Relaxed structures: YAlO3

Biaxial strain was applied to YAlO3 in the (001) plane. Positive strain is tensile. The atoms and the rest of the lattice relaxed, so that the only stress is the imposed one.

YAlO3 (Pnma), -0.5% biaxial strain in the (001) plane, relaxed in HSE06 (VASP):
{"group": "Pnma", "cell": {"a": 5.302, "b": 7.323, "c": 5.185}, "sites": [["Al", "4a", 0, 0, 0], ["O", "4c", 0.0226, 0.75, 0.0857], ["O", "8d", 0.206, 0.5449, 0.7058], ["Y", "4c", 0.0533, 0.25, 0.4884]]}

YAlO3 (Pnma), -0.5% biaxial strain in the (001) plane, relaxed in PBEsol (VASP):
{"group": "Pnma", "cell": {"a": 5.302, "b": 7.327, "c": 5.182}, "sites": [["Al", "4a", 0, 0, 0], ["O", "4c", 0.0226, 0.75, 0.0869], ["O", "8d", 0.206, 0.5456, 0.7057], ["Y", "4c", 0.0536, 0.25, 0.4879]]}

YAlO3 (Pnma), -0.5% biaxial strain in the (001) plane, relaxed in r2SCAN (VASP):
{"group": "Pnma", "cell": {"a": 5.295, "b": 7.339, "c": 5.199}, "sites": [["Al", "4a", 0, 0, 0], ["O", "4c", 0.0208, 0.75, 0.0833], ["O", "8d", 0.2076, 0.5438, 0.7074], ["Y", "4c", 0.0503, 0.25, 0.4893]]}

YAlO3 (Pnma), +0.5% biaxial strain in the (001) plane, relaxed in HSE06 (VASP):
{"group": "Pnma", "cell": {"a": 5.355, "b": 7.396, "c": 5.147}, "sites": [["Al", "4a", 0, 0, 0], ["O", "4c", 0.0238, 0.75, 0.0861], ["O", "8d", 0.2047, 0.5455, 0.7043], ["Y", "4c", 0.0568, 0.25, 0.486]]}

YAlO3 (Pnma), +0.5% biaxial strain in the (001) plane, relaxed in PBEsol (VASP):
{"group": "Pnma", "cell": {"a": 5.355, "b": 7.401, "c": 5.143}, "sites": [["Al", "4a", 0, 0, 0], ["O", "4c", 0.0238, 0.75, 0.0873], ["O", "8d", 0.2046, 0.5461, 0.7038], ["Y", "4c", 0.0572, 0.25, 0.4856]]}

YAlO3 (Pnma), +0.5% biaxial strain in the (001) plane, relaxed in r2SCAN (VASP):
{"group": "Pnma", "cell": {"a": 5.349, "b": 7.413, "c": 5.162}, "sites": [["Al", "4a", 0, 0, 0], ["O", "4c", 0.0221, 0.75, 0.0837], ["O", "8d", 0.2061, 0.5443, 0.7056], ["Y", "4c", 0.0541, 0.25, 0.487]]}

YAlO3 (Pnma), +1% biaxial strain in the (001) plane, relaxed in HSE06 (VASP):
{"group": "Pnma", "cell": {"a": 5.382, "b": 7.433, "c": 5.13}, "sites": [["Al", "4a", 0, 0, 0], ["O", "4c", 0.0244, 0.75, 0.0865], ["O", "8d", 0.2041, 0.5458, 0.7036], ["Y", "4c", 0.0586, 0.25, 0.4849]]}

YAlO3 (Pnma), +1% biaxial strain in the (001) plane, relaxed in PBEsol (VASP):
{"group": "Pnma", "cell": {"a": 5.382, "b": 7.438, "c": 5.124}, "sites": [["Al", "4a", 0, 0, 0], ["O", "4c", 0.0243, 0.75, 0.0875], ["O", "8d", 0.204, 0.5464, 0.703], ["Y", "4c", 0.059, 0.25, 0.4844]]}

YAlO3 (Pnma), +1% biaxial strain in the (001) plane, relaxed in r2SCAN (VASP):
{"group": "Pnma", "cell": {"a": 5.375, "b": 7.45, "c": 5.143}, "sites": [["Al", "4a", 0, 0, 0], ["O", "4c", 0.0227, 0.75, 0.084], ["O", "8d", 0.2054, 0.5446, 0.7047], ["Y", "4c", 0.0559, 0.25, 0.4858]]}

YAlO3 (Pnma), +1% biaxial strain in the (001) plane, other dimensions held, relaxed in HSE06 (VASP):
{"group": "Pnma", "cell": {"a": 5.382, "b": 7.433, "c": 5.166}, "sites": [["Al", "4a", 0, 0, 0], ["O", "4c", 0.0247, 0.75, 0.087], ["O", "8d", 0.2045, 0.546, 0.7043], ["Y", "4c", 0.0576, 0.25, 0.4857]]}

YAlO3 (Pnma), +1% biaxial strain in the (001) plane, other dimensions held, relaxed in PBEsol (VASP):
{"group": "Pnma", "cell": {"a": 5.382, "b": 7.438, "c": 5.163}, "sites": [["Al", "4a", 0, 0, 0], ["O", "4c", 0.0248, 0.75, 0.0882], ["O", "8d", 0.2043, 0.5467, 0.7038], ["Y", "4c", 0.0579, 0.25, 0.4852]]}

YAlO3 (Pnma), +1% biaxial strain in the (001) plane, other dimensions held, relaxed in r2SCAN (VASP):
{"group": "Pnma", "cell": {"a": 5.375, "b": 7.45, "c": 5.18}, "sites": [["Al", "4a", 0, 0, 0], ["O", "4c", 0.023, 0.75, 0.0845], ["O", "8d", 0.2058, 0.5447, 0.7055], ["Y", "4c", 0.0549, 0.25, 0.4866]]}
